Computed properties of MnRh2WO8 (P2/m)

This crystal was derived from MnRh2TeO8 (P2/m) by replacing Te by W.

How was it computed?
r2SCAN: meta-GGA DFT (VASP), gave the structure
PBEsol: plane-wave DFT (VASP), relaxed for itself
MACE-MPA-0: machine-learned potential, relaxed for itself

Computing times, on virtual CPUs of a shared Intel Xeon server
Method | k-points | One run
r2SCAN (VASP) | 7×5×7 | not given
r2SCAN (GPAW) | 7×5×7 | 14 min on 8 CPUs
PBEsol (VASP) | 7×5×7 | not given
OFR2 (VASP) | 7×5×7 | not given
HSE06 (VASP) | 4×3×4 | not given
MACE-MPA-0 | n/a | under 1 s on 1 CPU
PBEsol+DMFT (w2dynamics) | 8×8×6 | not given
One run is the wall time to compute the 12-atom cell from scratch, at fixed geometry with those k-points, plus any analysis of its bands, orbitals and charges, which differs between methods. DMFT's k-points and times are for primitive cells, which can have fewer atoms, and one run covers its bands and all the iterations of its loop.

To within 0.02 Å, the relaxed crystal has the higher symmetry Cmmm. In a test of crystals so near a higher symmetry, about one in twenty had stopped over 1 meV per atom short of its minimum. r2SCAN tends to overstate a metal's moments. The formation energy's elemental references include antiferromagnetic fcc Mn. The density of states is a broadened average over interpolated bands, and can be 20% or more from the value at the Fermi level itself. The spins were started parallel, and another order may lie lower.

Where are the atoms?
The crystal is monoclinic (P2/m). Its primitive cell in extended XYZ format, in Å:
12
Lattice="4.5628 0 0.008 0 6.0649 0 -0.0273 0 4.5567" pbc="T T T"
O 1.357 0 1.359
O 3.179 0 3.206
O 1.358 3.032 1.362
O 3.177 3.032 3.203
O 0.844 1.54 3.688
O 3.692 4.525 0.877
O 3.692 1.54 0.877
O 0.844 4.525 3.688
Mn 0 0 0
Rh 2.268 1.488 2.282
Rh 2.268 4.577 2.282
W 0 3.032 0

What does the calculation predict?
Property | r2SCAN | PBEsol | MACE-MPA-0
Formation energy (eV/atom) | −1.628 | −1.486 | n/a
Spin moment per atom (μB) | 0.27 | 0.21 | n/a
Volume per atom (Å³) | 10.51 | 10.30 | 11.34
Bulk modulus (GPa) | n/a | n/a | 170
Density of states within 0.4 eV of E_F (states/eV per atom) | 0.36 | 0.45 | n/a

It has no band gap in r2SCAN, and the states at the Fermi level are mainly Rh d and O p. Dynamical mean-field theory (PBEsol+DMFT in w2dynamics; U = 6.8 eV and J = 0.76 eV on Mn d; U = 4.5 eV and J = 0.67 eV on Rh d; a static U of 8 eV on O p) describes the paramagnet at 600 K. Such results depend on U and J, and a gap is typically 0.6 eV off. The paramagnet is an insulator, whose states are 62% Mn and Rh d just below the gap and 26% just above. It has a gap of about 0.3 eV and unscreened d moments of up to 3.0 μB.

What is known of its stability?
At 0 K, MACE-MPA-0 finds no imaginary vibration in a supercell of 48 atoms.